Orthorhombic LiRbClBr from first principles

LiRbClBr was modelled from CsRbClBr (Pmmm; itself made from CsCl by substitution) by replacing Cs by Li.

We optimised the atoms and lattice with plane-wave PBEsol in Quantum ESPRESSO, keeping the symmetry. We then ran the hybrid HSE06@PBE (GPAW) and r2SCAN (VASP) on the result. For comparison we relaxed it with the machine-learned potential PET-OMat-S.

Computing times, on virtual CPUs of a shared server
Method | k-points | One run
PBEsol (Quantum ESPRESSO) | 9×6×6 | 2.2 min on 1 CPU
r2SCAN (VASP) | 9×6×6 | not given
HSE06@PBE (GPAW) | 5×4×3 | not given
PET-OMat-S | n/a | under 1 s on 1 CPU
One run is the wall time to compute the 4-atom cell from scratch, at fixed geometry with those k-points, plus any analysis of its bands, orbitals and charges, which differs between methods.

The cell's proportions changed by 24% as it relaxed. A machine-learned potential finds that this structure, once disturbed, distorts and gains at least 231 meV per atom. The formation energy's elemental references include the Br2 molecule.

The crystal is orthorhombic (Pmmm). Its primitive cell in POSCAR format:
LiRbClBr
1.0
3.7863 0 0
0 5.8524 0
0 0 4.8679
Cl Br Rb Li
1 1 1 1
Direct
0.5 0.5 0
0.5 0 0.5
0 0.5 0.5
0 0 0

Property | Method and value
Band gap (eV) | PBEsol gives 3.36, HSE06@PBE gives 4.54, r2SCAN gives 4.17
Formation energy (eV/atom) | PBEsol gives −1.602, PET-OMat-S gives −1.625
Volume per atom (Å³) | PBEsol gives 26.97, PET-OMat-S gives 30.35
Harmonic-mean electron mass (m_e) | PBEsol gives 0.418

In PBEsol the gap is nearly direct; the valence edge is mainly Cl p and Br p.

At 0 K, PET-OMat-S finds it unstable against strain.